Relaxed structures: MgCdTe2

In MgCdTe2, one Mg atom in 8 was replaced by Zn, Ag or Bi. All runs used one cell of 32 atoms, in which the atoms and the lattice relaxed.

Zn substituting for Mg in MgCdTe2 (Pmc21), 1 in 8, relaxed in r2SCAN:
32
Lattice="0 7.9324 7.5106 0 -7.9301 7.5081 9.1807 0.0012 7.5094" pbc="T T T"
Te 0 1.294 2.687
Mg 0 -1.315 3.717
Te 0 -1.276 6.516
Te 4.569 -1.307 6.554
Te 2.303 2.636 6.581
Te 0 6.748 6.594
Zn 0 -6.608 7.522
Cd 2.262 -2.664 7.52
Mg 0 1.341 7.492
Mg 4.603 1.321 7.512
Cd 2.282 5.319 7.519
Te 4.603 -6.632 10.309
Te 0 1.296 10.284
Te 4.577 1.299 10.311
Te 2.282 -2.607 10.362
Te 6.882 -2.63 10.36
Te 2.299 5.301 10.361
Cd 2.281 -5.299 11.243
Cd 6.9 2.633 11.244
Cd 6.907 -5.303 11.314
Mg 0 -1.299 11.295
Mg 4.59 -1.325 11.267
Cd 2.274 2.629 11.315
Mg 4.59 6.606 11.268
Te 4.612 -1.306 14.064
Te 6.877 2.637 14.09
Te 6.978 -5.371 14.158
Te 2.202 2.56 14.159
Cd 6.919 -2.663 15.029
Mg 4.578 1.322 15.021
Cd 6.898 5.32 15.028
Te 6.899 -2.606 17.871

Zn substituting for Mg in MgCdTe2 (Pmc21), 1 in 8, relaxed in PBEsol:
32
Lattice="0 7.87 7.45 0 -7.8677 7.4476 9.114 0.0012 7.4488" pbc="T T T"
Te 0 1.297 2.666
Mg 0 -1.305 3.681
Te 0 -1.278 6.47
Te 4.534 -1.31 6.513
Te 2.286 2.629 6.516
Te 0 6.697 6.56
Mg 0 1.333 7.43
Mg 4.569 1.315 7.45
Zn 0 -6.549 7.463
Cd 2.244 -2.647 7.457
Cd 2.264 5.279 7.457
Te 4.571 -6.568 10.238
Te 0 1.293 10.21
Te 4.543 1.301 10.239
Te 2.264 -2.597 10.268
Te 6.832 -2.624 10.268
Te 2.282 5.245 10.269
Cd 2.263 -5.256 11.149
Cd 6.851 2.613 11.15
Cd 6.859 -5.262 11.227
Mg 0 -1.293 11.212
Mg 4.557 -1.318 11.175
Cd 2.255 2.607 11.228
Mg 4.557 6.551 11.176
Te 6.936 -5.324 14.04
Te 4.58 -1.308 13.962
Te 2.178 2.545 14.041
Te 6.828 2.63 13.964
Cd 6.87 -2.646 14.906
Mg 4.545 1.317 14.898
Cd 6.85 5.28 14.906
Te 6.85 -2.596 17.716

Ag substituting for Mg in MgCdTe2 (Pmc21), 1 in 8, relaxed in r2SCAN:
32
Lattice="0 7.9431 7.5419 0 -7.9275 7.5252 9.2088 0.0078 7.5335" pbc="T T T"
Te 0 1.306 2.802
Mg 0 -1.306 3.771
Te 0 -1.305 6.576
Te 4.606 -1.29 6.567
Te 2.301 2.632 6.632
Te 0 6.676 6.563
Ag 0 -6.595 7.547
Cd 2.308 -2.67 7.533
Mg 0 1.324 7.54
Mg 4.614 1.34 7.537
Cd 2.274 5.324 7.538
Te 4.599 -6.62 10.331
Te 0 1.316 10.339
Te 4.61 1.316 10.339
Te 2.305 -2.61 10.378
Te 6.911 -2.602 10.378
Te 2.297 5.333 10.386
Cd 2.278 -5.294 11.312
Cd 6.904 -5.281 11.326
Mg 0 -1.316 11.295
Mg 4.606 -1.313 11.295
Cd 6.931 2.641 11.321
Cd 2.305 2.655 11.334
Mg 4.603 6.622 11.303
Te 6.916 -5.323 14.147
Te 4.603 -1.282 14.101
Te 2.293 2.612 14.155
Te 6.908 2.64 14.166
Cd 6.901 -2.662 15.067
Mg 4.595 1.348 15.071
Cd 6.935 5.332 15.071
Te 6.903 -2.602 17.912

Ag substituting for Mg in MgCdTe2 (Pmc21), 1 in 8, relaxed in PBEsol:
32
Lattice="0 7.8793 7.4777 0 -7.864 7.4614 9.1327 0.0077 7.4696" pbc="T T T"
Te 0 1.304 2.762
Mg 0 -1.294 3.738
Te 0 -1.306 6.531
Te 4.569 -1.29 6.523
Te 0 6.644 6.529
Te 2.284 2.624 6.565
Ag 0 -6.542 7.49
Cd 2.291 -2.654 7.466
Mg 0 1.317 7.474
Mg 4.586 1.337 7.47
Cd 2.249 5.282 7.469
Te 4.562 -6.555 10.255
Te 2.284 -2.604 10.28
Te 6.855 -2.594 10.278
Te 0 1.315 10.262
Te 4.571 1.317 10.263
Te 2.278 5.277 10.286
Cd 2.255 -5.254 11.215
Cd 6.847 -5.236 11.233
Mg 0 -1.308 11.207
Mg 4.567 -1.307 11.198
Cd 2.285 2.635 11.242
Cd 6.878 2.617 11.223
Mg 4.566 6.564 11.207
Te 6.89 -5.281 14.025
Te 4.564 -1.283 13.993
Te 2.243 2.591 14.033
Te 6.848 2.631 14.034
Cd 6.842 -2.646 14.936
Mg 4.547 1.345 14.94
Cd 6.883 5.289 14.939
Te 6.849 -2.596 17.75

Bi substituting for Mg in MgCdTe2 (Pmc21), 1 in 8, spin-polarized, relaxed in r2SCAN:
32
Lattice="0 8.0184 7.5916 0 -8.0226 7.5961 9.2772 -0.0021 7.5938" pbc="T T T"
Te 0 1.321 2.888
Mg 0 -1.273 3.853
Te 0 6.327 6.524
Te 4.676 -1.286 6.632
Te 0 -1.313 6.68
Te 2.322 2.598 6.736
Bi 0 -6.716 6.974
Mg 0 1.332 7.649
Cd 2.35 -2.569 7.671
Mg 4.613 1.31 7.656
Cd 2.396 5.277 7.667
Te 4.597 -6.721 10.448
Te 4.68 1.3 10.446
Te 2.347 -2.675 10.502
Te 6.971 -2.605 10.497
Te 0 1.315 10.478
Te 2.306 5.416 10.494
Cd 6.907 -5.322 11.322
Mg 0 -1.386 11.33
Cd 2.37 2.699 11.319
Mg 4.636 -1.336 11.409
Mg 4.641 6.684 11.407
Cd 2.266 -5.384 11.471
Cd 7.011 2.636 11.469
Te 6.688 -5.191 14.171
Te 4.601 -1.288 14.226
Te 2.59 2.829 14.168
Te 6.955 2.596 14.33
Mg 4.664 1.308 15.25
Cd 6.927 -2.572 15.265
Cd 6.882 5.274 15.261
Te 6.93 -2.678 18.095

Bi substituting for Mg in MgCdTe2 (Pmc21), 1 in 8, spin-polarized, relaxed in PBEsol:
32
Lattice="0 7.9688 7.5092 0 -7.9645 7.5046 9.2254 0.0022 7.5069" pbc="T T T"
Te 0 1.337 2.758
Mg 0 -1.252 3.771
Te 0 6.281 6.482
Te 0 -1.282 6.591
Te 4.645 -1.297 6.564
Te 2.299 2.587 6.634
Bi 0 -6.679 6.949
Cd 2.32 -2.536 7.576
Mg 0 1.337 7.602
Mg 4.577 1.298 7.564
Cd 2.39 5.231 7.577
Te 4.577 -6.656 10.34
Te 4.648 1.311 10.342
Te 2.326 -2.66 10.375
Te 6.931 -2.593 10.37
Te 0 1.334 10.423
Te 2.294 5.374 10.372
Cd 6.863 -5.273 11.209
Mg 0 -1.366 11.209
Cd 2.362 2.693 11.211
Cd 2.255 -5.344 11.306
Mg 4.608 -1.325 11.268
Cd 6.97 2.623 11.308
Mg 4.617 6.642 11.27
Te 6.667 -5.146 14.027
Te 2.558 2.821 14.03
Te 4.581 -1.295 14.071
Te 6.927 2.589 14.141
Cd 6.906 -2.534 15.083
Mg 4.648 1.3 15.071
Cd 6.836 5.233 15.084
Te 6.9 -2.657 17.882
